Relaxed structures: ZrTi3Si8

A uniaxial stress strained ZrTi3Si8 along [010]. Positive strain is tensile. Indices refer to the conventional cell of the ordered crystal (Amm2). The atoms and the rest of the lattice relaxed, so that the only stress is the imposed one.

ZrTi3Si8 (Amm2), relaxed in r2SCAN (VASP):
{"group": "Amm2", "cell": {"a": 7.176, "b": 3.574, "c": 13.91}, "sites": [["Si", "2a", 0, 0, 0.4402], ["Si", "2a", 0, 0, 0.7567], ["Si", "2b", 0.5, 0, 0.4366], ["Si", "2b", 0.5, 0, 0.7508], ["Si", "4c", 0.2539, 0, 0.2539], ["Si", "4c", 0.259, 0, 0.5518], ["Ti", "2b", 0.5, 0, 0.1063], ["Ti", "4c", 0.2517, 0, 0.8969], ["Zr", "2a", 0, 0, 0.1044]]}

ZrTi3Si8 (Amm2), -0.8% uniaxial strain along [010], relaxed in r2SCAN (VASP):
{"group": "Amm2", "cell": {"a": 7.19, "b": 3.545, "c": 13.944}, "sites": [["Si", "2a", 0, 0, 0.4404], ["Si", "2a", 0, 0, 0.757], ["Si", "2b", 0.5, 0, 0.437], ["Si", "2b", 0.5, 0, 0.7509], ["Si", "4c", 0.2538, 0, 0.2537], ["Si", "4c", 0.259, 0, 0.5514], ["Ti", "2b", 0.5, 0, 0.1065], ["Ti", "4c", 0.2515, 0, 0.8967], ["Zr", "2a", 0, 0, 0.1046]]}

ZrTi3Si8 (Amm2), -0.8% uniaxial strain along [010], relaxed in PBEsol (Quantum ESPRESSO):
{"group": "Amm2", "cell": {"a": 7.173, "b": 3.533, "c": 13.715}, "sites": [["Si", "2a", 0, 0, 0.243], ["Si", "2a", 0, 0, 0.5615], ["Si", "2b", 0.5, 0, 0.2493], ["Si", "2b", 0.5, 0, 0.5646], ["Si", "4c", 0.2538, 0, 0.7466], ["Si", "4c", 0.2592, 0, 0.4462], ["Ti", "2b", 0.5, 0, 0.8946], ["Ti", "4c", 0.2519, 0, 0.1024], ["Zr", "2a", 0, 0, 0.8964]]}

ZrTi3Si8 (Amm2), +0.8% uniaxial strain along [010], relaxed in r2SCAN (VASP):
{"group": "Amm2", "cell": {"a": 7.162, "b": 3.603, "c": 13.88}, "sites": [["Si", "2a", 0, 0, 0.44], ["Si", "2a", 0, 0, 0.7564], ["Si", "2b", 0.5, 0, 0.4362], ["Si", "2b", 0.5, 0, 0.7506], ["Si", "4c", 0.254, 0, 0.254], ["Si", "4c", 0.2591, 0, 0.5521], ["Ti", "2b", 0.5, 0, 0.1062], ["Ti", "4c", 0.2517, 0, 0.8971], ["Zr", "2a", 0, 0, 0.1041]]}

ZrTi3Si8 (Amm2), +0.8% uniaxial strain along [010], relaxed in PBEsol (Quantum ESPRESSO):
{"group": "Amm2", "cell": {"a": 7.141, "b": 3.59, "c": 13.651}, "sites": [["Si", "2a", 0, 0, 0.2436], ["Si", "2a", 0, 0, 0.5619], ["Si", "2b", 0.5, 0, 0.2497], ["Si", "2b", 0.5, 0, 0.5654], ["Si", "4c", 0.254, 0, 0.7462], ["Si", "4c", 0.2593, 0, 0.4455], ["Ti", "2b", 0.5, 0, 0.895], ["Ti", "4c", 0.2521, 0, 0.1021], ["Zr", "2a", 0, 0, 0.8969]]}

ZrTi3Si8 (Amm2), +1.6% uniaxial strain along [010], relaxed in r2SCAN (VASP):
{"group": "Amm2", "cell": {"a": 7.149, "b": 3.631, "c": 13.85}, "sites": [["Si", "2a", 0, 0, 0.2438], ["Si", "2a", 0, 0, 0.5602], ["Si", "2b", 0.5, 0, 0.2495], ["Si", "2b", 0.5, 0, 0.5641], ["Si", "4c", 0.2541, 0, 0.7458], ["Si", "4c", 0.2591, 0, 0.4475], ["Ti", "2b", 0.5, 0, 0.894], ["Ti", "4c", 0.2518, 0, 0.1028], ["Zr", "2a", 0, 0, 0.8961]]}

ZrTi3Si8 (Amm2), +1.6% uniaxial strain along [010], relaxed in PBEsol (Quantum ESPRESSO):
{"group": "Amm2", "cell": {"a": 7.127, "b": 3.619, "c": 13.62}, "sites": [["Si", "2a", 0, 0, 0.2439], ["Si", "2a", 0, 0, 0.5621], ["Si", "2b", 0.5, 0, 0.2498], ["Si", "2b", 0.5, 0, 0.5658], ["Si", "4c", 0.2541, 0, 0.746], ["Si", "4c", 0.2593, 0, 0.4451], ["Ti", "2b", 0.5, 0, 0.8951], ["Ti", "4c", 0.2522, 0, 0.1019], ["Zr", "2a", 0, 0, 0.8972]]}

ZrTi3Si8 (Amm2), +1.6% uniaxial strain along [010], other dimensions held, relaxed in r2SCAN (VASP):
{"group": "Amm2", "cell": {"a": 7.177, "b": 3.631, "c": 13.91}, "sites": [["Si", "2a", 0, 0, 0.2438], ["Si", "2a", 0, 0, 0.5599], ["Si", "2b", 0.5, 0, 0.2494], ["Si", "2b", 0.5, 0, 0.5637], ["Si", "4c", 0.254, 0, 0.7459], ["Si", "4c", 0.259, 0, 0.4479], ["Ti", "2b", 0.5, 0, 0.8938], ["Ti", "4c", 0.2518, 0, 0.103], ["Zr", "2a", 0, 0, 0.8959]]}

ZrTi3Si8 (Amm2), +1.6% uniaxial strain along [010], other dimensions held, relaxed in PBEsol (Quantum ESPRESSO):
{"group": "Amm2", "cell": {"a": 7.157, "b": 3.619, "c": 13.682}, "sites": [["Si", "2a", 0, 0, 0.2438], ["Si", "2a", 0, 0, 0.5618], ["Si", "2b", 0.5, 0, 0.2497], ["Si", "2b", 0.5, 0, 0.5654], ["Si", "4c", 0.2541, 0, 0.7461], ["Si", "4c", 0.2592, 0, 0.4454], ["Ti", "2b", 0.5, 0, 0.8949], ["Ti", "4c", 0.2521, 0, 0.1021], ["Zr", "2a", 0, 0, 0.897]]}
